Gd2Pd7Si3 (P6/mmm)

The starting structure is that of Sm2Co7B3 (P6/mmm), with Sm replaced by Gd, Co replaced by Pd, and B replaced by Si.

Method
VASP relaxed the atoms and the lattice in PBE+U, with PBE PAW potentials (Si, Pd, Gd), a 520 eV cutoff, Gaussian smearing of 0.1 eV, U = 6 eV on Gd f and 6×6×2 k-points along the computed cell's own vectors. The spins are collinear and spin–orbit coupling is left out, so no moment has an orbital part. An atom's moment is the part within a sphere round it, so the atoms' moments needn't add up to the cell's. In a test, a search of spin orders like the one below ended with antiparallel spins for three in four known antiferromagnets, and with parallel ones for seven in eight ferromagnets.

Computing times, on virtual CPUs of a shared Intel Xeon server
Method | k-points | Work | Runs | Total CPU time
PBE+U (VASP) | 6×6×2 | 1 cell of 24 atoms, relaxed | 5 | 39 h
A total includes any relaxation, mostly from another method's geometry, and further runs for band edges, spin states, other properties or references, whose cells and meshes can differ.

A machine-learned potential finds that the relaxed structure, once disturbed, distorts and gains about 29 meV per atom or more. The PBE+U formation energy is against the pure elements, each relaxed by the same method, and has no fitted corrections. In a test on known compounds, such values lay typically 0.05 eV per atom from measured enthalpies, and over 0.18 in one case of ten. It doesn't show whether the crystal is stable against other compounds.

Structure
The crystal is hexagonal, P6/mmm (No. 191), with a = 5.562 Å, c = 15.763 Å. These and the sites are of the conventional cell, and the computed one has 24 atoms.

Element | Site | Position | Spin moment in PBE+U (μB)
Si | 2d | 1/3, 2/3, 1/2 | 0.00
Si | 4h | 1/3, 2/3, 0.2595 | 0.00
Pd | 2c | 1/3, 2/3, 0 | −0.05
Pd | 6i | 0, 1/2, 0.1437 | −0.01
Pd | 6i | 0, 1/2, 0.3789 | 0.03
Gd | 1a | 0, 0, 0 | 6.92
Gd | 1b | 0, 0, 1/2 | 6.94
Gd | 2e | 0, 0, 0.2458 | 6.92

Results
Net spin moment of the 24-atom cell: PBE+U gives 29.16 μB
Formation energy: PBE+U gives −0.731 eV/atom
Volume: PBE+U gives 17.59 Å³ per atom

In PBE+U the state given has parallel spins, and no gap or one of under 0.1 eV. Its spins started with sizes of 7 μB on Gd. The crystal was first relaxed from a start with parallel spins, and two other patterns of signs were then tried at that geometry. The first state is the one given. The nearest other had antiparallel spins that don't cancel, with a net moment of 14.23 μB for this cell, and lay 6 meV per atom of Gd above it. So small a difference leaves the true order open. The relaxation kept the symmetry of the atoms and their starting spins. Any distortions of under 0.02 Å were then averaged out.